Relaxed structures: Cs2ZrBr3I3

In Cs2ZrBr3I3, every Zr atom was replaced by Ti, Sn or Hf. Each began in the structure of Cs2ZrBr3I3, and the atoms and the lattice relaxed within its symmetry.

Cs2ZrBr3I3 (R3m), relaxed in TPSS (VASP):
{"group": "R3m", "cell": {"a": 8.37, "c": 20.25}, "sites": [["Br", "9b", 0.1833, 0.3666, 0.5891], ["Cs", "3a", 0, 0, 0.249], ["Cs", "3a", 0, 0, 0.7489], ["I", "9b", 0.0107, 0.5054, 0.7466], ["Zr", "3a", 0, 0, 0.995]]}

Cs2ZrBr3I3 (R3m), relaxed in WC (SIESTA):
{"group": "R3m", "cell": {"a": 7.955, "c": 19.162}, "sites": [["Br", "9b", 0.1762, 0.3524, 0.5854], ["Cs", "3a", 0, 0, 0.2499], ["Cs", "3a", 0, 0, 0.7478], ["I", "9b", 0.1669, 0.3337, 0.0839], ["Zr", "3a", 0, 0, 0.9943]]}

Cs2TiBr3I3 (R3m), relaxed in PBEsol (Quantum ESPRESSO):
{"group": "R3m", "cell": {"a": 7.844, "c": 18.953}, "sites": [["Br", "9b", 0.1808, 0.3616, 0.5882], ["Cs", "3a", 0, 0, 0.2499], ["Cs", "3a", 0, 0, 0.7482], ["I", "9b", 0.0081, 0.504, 0.748], ["Ti", "3a", 0, 0, 0.9933]]}

Cs2TiBr3I3 (R3m), relaxed in TPSS (VASP):
{"group": "R3m", "cell": {"a": 8.218, "c": 19.941}, "sites": [["Br", "9b", 0.1866, 0.3733, 0.5911], ["Cs", "3a", 0, 0, 0.2493], ["Cs", "3a", 0, 0, 0.7494], ["I", "9b", 0.0177, 0.5088, 0.7447], ["Ti", "3a", 0, 0, 0.9938]]}

Cs2TiBr3I3 (R3m), relaxed in WC (SIESTA):
{"group": "R3m", "cell": {"a": 7.825, "c": 18.882}, "sites": [["Br", "9b", 0.1799, 0.3598, 0.5874], ["Cs", "3a", 0, 0, 0.2501], ["Cs", "3a", 0, 0, 0.7486], ["I", "9b", 0.0058, 0.5029, 0.7488], ["Ti", "3a", 0, 0, 0.9928]]}

Cs2SnBr3I3 (R3m), relaxed in PBEsol (Quantum ESPRESSO):
{"group": "R3m", "cell": {"a": 8.005, "c": 19.261}, "sites": [["Br", "9b", 0.1782, 0.3565, 0.585], ["Cs", "3a", 0, 0, 0.2494], ["Cs", "3a", 0, 0, 0.749], ["I", "9b", 0.1682, 0.3365, 0.0831], ["Sn", "3a", 0, 0, 0.9973]]}

Cs2SnBr3I3 (R3m), relaxed in TPSS (VASP):
{"group": "R3m", "cell": {"a": 8.37, "c": 20.272}, "sites": [["Br", "9b", 0.1837, 0.3674, 0.588], ["Cs", "3a", 0, 0, 0.249], ["Cs", "3a", 0, 0, 0.7521], ["I", "9b", 0.0073, 0.5037, 0.746], ["Sn", "3a", 0, 0, 0.9969]]}

Cs2SnBr3I3 (R3m), relaxed in WC (SIESTA):
{"group": "R3m", "cell": {"a": 7.984, "c": 19.191}, "sites": [["Br", "9b", 0.1761, 0.3521, 0.5839], ["Cs", "3a", 0, 0, 0.2497], ["Cs", "3a", 0, 0, 0.7491], ["I", "9b", 0.1695, 0.339, 0.0842], ["Sn", "3a", 0, 0, 0.997]]}

Cs2HfBr3I3 (R3m), relaxed in PBEsol (Quantum ESPRESSO):
{"group": "R3m", "cell": {"a": 7.988, "c": 19.242}, "sites": [["Br", "9b", 0.1782, 0.3564, 0.5863], ["Cs", "3a", 0, 0, 0.2497], ["Cs", "3a", 0, 0, 0.7478], ["Hf", "3a", 0, 0, 0.9947], ["I", "9b", 0.0021, 0.5011, 0.7497]]}

Cs2HfBr3I3 (R3m), relaxed in TPSS (VASP):
{"group": "R3m", "cell": {"a": 8.37, "c": 20.238}, "sites": [["Br", "9b", 0.1848, 0.3696, 0.5895], ["Cs", "3a", 0, 0, 0.2489], ["Cs", "3a", 0, 0, 0.7496], ["Hf", "3a", 0, 0, 0.995], ["I", "9b", 0.0127, 0.5064, 0.746]]}

Cs2HfBr3I3 (R3m), relaxed in WC (SIESTA):
{"group": "R3m", "cell": {"a": 7.947, "c": 19.124}, "sites": [["Br", "9b", 0.1778, 0.3555, 0.5859], ["Cs", "3a", 0, 0, 0.2499], ["Cs", "3a", 0, 0, 0.7481], ["Hf", "3a", 0, 0, 0.9944], ["I", "9b", 0.0012, 0.5006, 0.75]]}

Cs2TiBr3I3 (R3m), held on the lattice of Cs2ZrBr3I3, relaxed in r2SCAN (VASP):
{"group": "R3m", "cell": {"a": 8.163, "c": 19.668}, "sites": [["Br", "9b", 0.186, 0.372, 0.59], ["Cs", "3a", 0, 0, 0.2498], ["Cs", "3a", 0, 0, 0.7494], ["I", "9b", 0.0156, 0.5078, 0.7457], ["Ti", "3a", 0, 0, 0.9939]]}

Cs2TiBr3I3 (R3m), held on the lattice of Cs2ZrBr3I3, relaxed in PBEsol (Quantum ESPRESSO):
{"group": "R3m", "cell": {"a": 7.983, "c": 19.248}, "sites": [["Br", "9b", 0.1835, 0.3671, 0.5891], ["Cs", "3a", 0, 0, 0.2498], ["Cs", "3a", 0, 0, 0.7493], ["I", "9b", 0.0122, 0.5061, 0.7467], ["Ti", "3a", 0, 0, 0.9932]]}

Cs2TiBr3I3 (R3m), held on the lattice of Cs2ZrBr3I3, relaxed in TPSS (VASP):
{"group": "R3m", "cell": {"a": 8.379, "c": 20.284}, "sites": [["Br", "9b", 0.1894, 0.3789, 0.592], ["Cs", "3a", 0, 0, 0.2493], ["Cs", "3a", 0, 0, 0.7515], ["I", "9b", 0.0229, 0.5115, 0.7432], ["Ti", "3a", 0, 0, 0.9936]]}

Cs2TiBr3I3 (R3m), held on the lattice of Cs2ZrBr3I3, relaxed in WC (SIESTA):
{"group": "R3m", "cell": {"a": 7.955, "c": 19.159}, "sites": [["Br", "9b", 0.1825, 0.3649, 0.5883], ["Cs", "3a", 0, 0, 0.25], ["Cs", "3a", 0, 0, 0.7501], ["I", "9b", 0.0095, 0.5047, 0.7475], ["Ti", "3a", 0, 0, 0.9926]]}
